Relaxed structures: WMoSe4

One point defect at a time was put into WMoSe4: Se vacancy (next to 3 Mo); Mo vacancy; Se-on-Mo antisite. The perfect cell has 24 atoms. Its lattice was held, and the atoms relaxed.

A neutral Mo vacancy in WMoSe4 (P-6m2), 24-atom cell, relaxed in PBE+D3(BJ) (VASP):
{"group": "P-6m2", "cell": {"a": 6.559, "c": 12.758}, "sites": [["Mo", "3k", 0.0026, 0.5013, 0.5], ["Se", "2g", 0, 0, 0.1321], ["Se", "2h", "1/3", "2/3", 0.3682], ["Se", "6n", 0.3239, 0.1619, 0.3721], ["Se", "6n", 0.5001, 0.0002, 0.1324], ["W", "1c", "1/3", "2/3", 0], ["W", "3j", 0.3333, 0.1666, 0]]}

A neutral Se-on-Mo antisite in WMoSe4 (P-6m2), 24-atom cell, spin-polarized, relaxed in PBE+D3(BJ) (VASP):
{"group": "Amm2", "cell": {"a": 12.758, "b": 6.559, "c": 11.36}, "sites": [["Mo", "2b", 0.5, 0, 0.1747], ["Mo", "4e", 0.5, 0.2404, 0.9226], ["Se", "2b", 0.5, 0, 0.6066], ["Se", "4c", 0.1318, 0, 0.1705], ["Se", "4c", 0.1321, 0, 0.6701], ["Se", "4c", 0.3696, 0, 0.3398], ["Se", "4c", 0.3705, 0, 0.8362], ["Se", "8f", 0.1325, 0.2496, 0.92], ["Se", "8f", 0.3612, 0.2298, 0.0863], ["W", "2a", 0, 0, 0.3375], ["W", "2a", 0, 0, 0.8369], ["W", "4d", 0, 0.2499, 0.5865]]}
